Relaxed structures: PbSe

One point defect at a time was put into PbSe: Se vacancy; Pb vacancy; Se-on-Pb antisite. The perfect cell has 32 atoms. Its lattice was held, and the atoms relaxed.

A neutral Se vacancy in PbSe (Fm-3m), 32-atom cell, relaxed in rev-vdW-DF2 (VASP):
{"group": "Im-3m", "cell": {"a": 12.333}, "sites": [["Pb", "8c", 0.25, 0.25, 0.25], ["Pb", "12d", 0, 0.25, 0.5], ["Pb", "12e", 0, 0, 0.2431], ["Se", "6b", 0, 0, 0.5], ["Se", "24h", 0, 0.2497, 0.2497]]}

A neutral Pb vacancy in PbSe (Fm-3m), 32-atom cell, spin-polarized, relaxed in rev-vdW-DF2 (VASP):
{"group": "Im-3m", "cell": {"a": 12.333}, "sites": [["Pb", "6b", 0, 0, 0.5], ["Pb", "24h", 0, 0.2462, 0.2462], ["Se", "8c", 0.25, 0.25, 0.25], ["Se", "12d", 0, 0.25, 0.5], ["Se", "12e", 0, 0, 0.2513]]}

A neutral Se-on-Pb antisite in PbSe (Fm-3m), 32-atom cell, relaxed in rev-vdW-DF2 (VASP):
{"group": "Im-3m", "cell": {"a": 12.333}, "sites": [["Pb", "6b", 0, 0, 0.5], ["Pb", "24h", 0, 0.2499, 0.2499], ["Se", "2a", 0, 0, 0], ["Se", "8c", 0.25, 0.25, 0.25], ["Se", "12d", 0, 0.25, 0.5], ["Se", "12e", 0, 0, 0.246]]}
